Computed properties of TaCr4C5 (R-3m)

The starting structure is that of WTi4C5 (R-3m), with W replaced by Ta and Ti replaced by Cr.

Method
Structure relaxed by PBEsol in the program VASP. Also run on that structure: LAK (VASP) and BLYP (Quantum ESPRESSO).

Computing times, on virtual CPUs of a shared server
Method | k-points | One run
PBEsol (VASP) | 11×11×11 | not given
BLYP (Quantum ESPRESSO) | 11×11×11 | 12 min on 16 CPUs
LAK (VASP) | 11×11×11 | not given
One run is the wall time to compute the 10-atom cell from scratch, at fixed geometry with those k-points, plus any analysis of its bands, orbitals and charges, which differs between methods.

The density of states is a broadened average over interpolated bands, and can be 20% or more from the value at the Fermi level itself. The formation energy's elemental references include diamond-cubic C. The spins were started parallel.

Structure
The crystal is trigonal (R-3m). Its primitive cell in extended XYZ format, in Å:
10
Lattice="-2.9618 0 0 1.4809 -2.565 0 1.4809 0.855 11.7103" pbc="T T T"
C -1.481 -0.855 2.258
C 1.481 -0.855 9.452
C 0 0 0
C 0 -1.71 4.516
C 0 0 7.195
Cr 0 -1.71 8.286
Cr 0 0 10.552
Cr 0 -1.71 1.159
Cr 0 0 3.424
Ta 1.481 -0.855 5.855

Properties
Property | PBEsol | LAK | BLYP
Formation energy (eV/atom) | −0.024 | n/a | n/a
Spin moment per atom (μB) | 0.48 | 0.75 | 0.00
Volume per atom (Å³) | 8.90 | n/a | n/a
Density of states at E_F (states/eV per atom) | 0.68 | 0.33 | 1.06

It has no band gap in PBEsol, and the states at the Fermi level are mainly Cr d. In Quantum ESPRESSO, PBEsol converged to another spin state.